Relaxed structures: C16H4F6P2S2

In C16H4F6P2S2, every S atom was replaced by O, Se or Te. Each began in the structure of C16H4F6P2S2, and the atoms and the lattice relaxed within its symmetry.

C16H4F6P2S2 (P-1), relaxed in rVV10 (VASP) (doubtful: two programs disagree under rVV10):
{"group": "P-1", "cell": {"a": 3.78, "b": 6.075, "c": 16.061, "alpha": 94.6, "beta": 94.83, "gamma": 96.63}, "sites": [["C", "2i", 0.0776, 0.1111, 0.0068], ["C", "2i", 0.209, 0.9302, 0.1447], ["C", "2i", 0.246, 0.6939, 0.2651], ["C", "2i", 0.3207, 0.9651, 0.6323], ["C", "2i", 0.3389, 0.8987, 0.231], ["C", "2i", 0.3643, 0.663, 0.3467], ["C", "2i", 0.4193, 0.1685, 0.6022], ["C", "2i", 0.4423, 0.9382, 0.7145], ["F", "2i", 0.2682, 0.4659, 0.3795], ["F", "2i", 0.307, 0.2066, 0.522], ["F", "2i", 0.3368, 0.735, 0.7433], ["H", "2i", 0.0774, 0.5579, 0.2277], ["H", "2i", 0.1554, 0.8312, 0.5933], ["P", "2i", 0.036, 0.2834, 0.9234], ["S", "2i", 0.2958, 0.1883, 0.1052]]}

C16H4F6P2S2 (P-1), relaxed in HSE06+D3(BJ) (our DFT code):
{"group": "P-1", "cell": {"a": 3.832, "b": 6.141, "c": 16.147, "alpha": 94.0, "beta": 95.54, "gamma": 96.93}, "sites": [["C", "2i", 0.0775, 0.1088, 0.0065], ["C", "2i", 0.2102, 0.93, 0.1426], ["C", "2i", 0.2464, 0.6974, 0.2621], ["C", "2i", 0.327, 0.9713, 0.6366], ["C", "2i", 0.3395, 0.8982, 0.2284], ["C", "2i", 0.3609, 0.6643, 0.3428], ["C", "2i", 0.4253, 0.1707, 0.6063], ["C", "2i", 0.4448, 0.9417, 0.718], ["F", "2i", 0.2666, 0.4738, 0.3742], ["F", "2i", 0.3179, 0.2075, 0.5284], ["F", "2i", 0.3419, 0.7465, 0.7456], ["H", "2i", 0.0788, 0.5647, 0.2248], ["H", "2i", 0.1619, 0.8407, 0.5979], ["P", "2i", 0.0331, 0.2783, 0.9238], ["S", "2i", 0.2953, 0.1821, 0.1034]]}

C16H4F6P2O2 (P-1), relaxed in rVV10 (our DFT code) (doubtful: two programs disagree under rVV10):
{"group": "P-1", "cell": {"a": 3.738, "b": 6.059, "c": 15.82, "alpha": 86.39, "beta": 83.73, "gamma": 83.44}, "sites": [["C", "2i", 0.0029, 0.3323, 0.346], ["C", "2i", 0.0201, 0.0891, 0.1336], ["C", "2i", 0.0424, 0.6911, 0.7382], ["C", "2i", 0.0752, 0.1059, 0.2223], ["C", "2i", 0.0869, 0.8997, 0.0138], ["C", "2i", 0.1701, 0.1575, 0.3946], ["C", "2i", 0.2415, 0.9342, 0.2739], ["C", "2i", 0.2897, 0.9557, 0.3588], ["F", "2i", 0.114, 0.4725, 0.6165], ["F", "2i", 0.2139, 0.1881, 0.4769], ["F", "2i", 0.3653, 0.7334, 0.2408], ["H", "2i", 0.1702, 0.5499, 0.7739], ["H", "2i", 0.416, 0.8174, 0.3961], ["O", "2i", 0.1487, 0.8896, 0.0973], ["P", "2i", 0.186, 0.7033, 0.9335]]}

C16H4F6P2O2 (P-1), relaxed in HSE06+D3(BJ) (our DFT code):
{"group": "P-1", "cell": {"a": 3.787, "b": 6.17, "c": 15.81, "alpha": 87.05, "beta": 83.96, "gamma": 82.31}, "sites": [["C", "2i", 0.0071, 0.3316, 0.3431], ["C", "2i", 0.0218, 0.0893, 0.1318], ["C", "2i", 0.0385, 0.6939, 0.7405], ["C", "2i", 0.077, 0.1067, 0.2203], ["C", "2i", 0.0851, 0.9016, 0.0138], ["C", "2i", 0.1715, 0.16, 0.3911], ["C", "2i", 0.2413, 0.9383, 0.2709], ["C", "2i", 0.2888, 0.9618, 0.3552], ["F", "2i", 0.1054, 0.4785, 0.6204], ["F", "2i", 0.2151, 0.19, 0.4717], ["F", "2i", 0.3606, 0.7437, 0.2386], ["H", "2i", 0.1657, 0.5558, 0.7759], ["H", "2i", 0.4162, 0.8269, 0.392], ["O", "2i", 0.1456, 0.8951, 0.096], ["P", "2i", 0.1797, 0.7081, 0.934]]}

C16H4F6P2Se2 (P-1), relaxed in rVV10 (our DFT code):
{"group": "P-1", "cell": {"a": 3.899, "b": 6.143, "c": 16.161, "alpha": 95.31, "beta": 94.65, "gamma": 97.3}, "sites": [["C", "2i", 0.0751, 0.1097, 0.0036], ["C", "2i", 0.2137, 0.9319, 0.1494], ["C", "2i", 0.2408, 0.6951, 0.2674], ["C", "2i", 0.3204, 0.9722, 0.6298], ["C", "2i", 0.3381, 0.898, 0.2345], ["C", "2i", 0.3589, 0.6612, 0.3475], ["C", "2i", 0.4213, 0.1742, 0.6011], ["C", "2i", 0.4417, 0.9424, 0.7106], ["F", "2i", 0.2604, 0.4666, 0.3786], ["F", "2i", 0.3097, 0.2139, 0.5228], ["F", "2i", 0.3354, 0.7413, 0.7375], ["H", "2i", 0.069, 0.5623, 0.2298], ["H", "2i", 0.1528, 0.8411, 0.5906], ["P", "2i", 0.0353, 0.2744, 0.9197], ["Se", "2i", 0.3214, 0.212, 0.1086]]}

C16H4F6P2Se2 (P-1), relaxed in HSE06+D3(BJ) (our DFT code):
{"group": "P-1", "cell": {"a": 3.895, "b": 6.155, "c": 16.249, "alpha": 94.85, "beta": 95.4, "gamma": 96.98}, "sites": [["C", "2i", 0.0748, 0.1085, 0.0038], ["C", "2i", 0.2178, 0.9322, 0.1467], ["C", "2i", 0.2447, 0.6979, 0.264], ["C", "2i", 0.3244, 0.9751, 0.6339], ["C", "2i", 0.3423, 0.898, 0.2315], ["C", "2i", 0.3575, 0.6636, 0.3438], ["C", "2i", 0.4263, 0.1738, 0.605], ["C", "2i", 0.4404, 0.9444, 0.7143], ["F", "2i", 0.2594, 0.4741, 0.374], ["F", "2i", 0.3208, 0.2119, 0.528], ["F", "2i", 0.335, 0.7495, 0.7406], ["H", "2i", 0.0746, 0.5673, 0.2265], ["H", "2i", 0.1579, 0.846, 0.5949], ["P", "2i", 0.0292, 0.2708, 0.9205], ["Se", "2i", 0.3203, 0.2055, 0.1063]]}

C16H4F6P2Te2 (P-1), relaxed in HSE06+D3(BJ) (our DFT code):
{"group": "P-1", "cell": {"a": 4.019, "b": 6.173, "c": 16.373, "alpha": 95.81, "beta": 95.58, "gamma": 96.4}, "sites": [["C", "2i", 0.0728, 0.1067, 0.9999], ["C", "2i", 0.2291, 0.9392, 0.1527], ["C", "2i", 0.2403, 0.7014, 0.2673], ["C", "2i", 0.3157, 0.9862, 0.6303], ["C", "2i", 0.3466, 0.8986, 0.2361], ["C", "2i", 0.3535, 0.6619, 0.3456], ["C", "2i", 0.4242, 0.1828, 0.6031], ["C", "2i", 0.4313, 0.951, 0.7092], ["F", "2i", 0.249, 0.4747, 0.3742], ["F", "2i", 0.3193, 0.2252, 0.5275], ["F", "2i", 0.3202, 0.7578, 0.7337], ["H", "2i", 0.063, 0.5772, 0.2299], ["H", "2i", 0.1438, 0.8626, 0.5912], ["P", "2i", 0.0258, 0.2559, 0.9147], ["Te", "2i", 0.3546, 0.2358, 0.1089]]}
